Relaxed structures: SiGeO4

In SiGeO4, every Si atom was replaced by C, Ti or Sn. Each began in the structure of SiGeO4, and the atoms and the lattice relaxed within its symmetry.

TiGeO4 (F-43m), relaxed in PBE (GPAW):
{"group": "F-43m", "cell": {"a": 8.251}, "sites": [["Ge", "4d", 0.25, 0.25, 0.75], ["O", "16e", 0.1266, 0.1266, 0.6266], ["Ti", "4b", 0, 0, 0.5]]}

SnGeO4 (F-43m), unstable to distortion according to a learned potential, relaxed in PBE (GPAW):
{"group": "F-43m", "cell": {"a": 8.474}, "sites": [["Ge", "4d", 0.25, 0.25, 0.75], ["O", "16e", 0.1307, 0.1307, 0.6307], ["Sn", "4b", 0, 0, 0.5]]}

TiGeO4 (F-43m), held on the lattice of SiGeO4, relaxed in PBE (GPAW) (doubtful):
{"group": "F-43m", "cell": {"a": 7.779}, "sites": [["Ge", "4d", 0.25, 0.25, 0.75], ["O", "16e", 0.1263, 0.1263, 0.6263], ["Ti", "4b", 0, 0, 0.5]]}
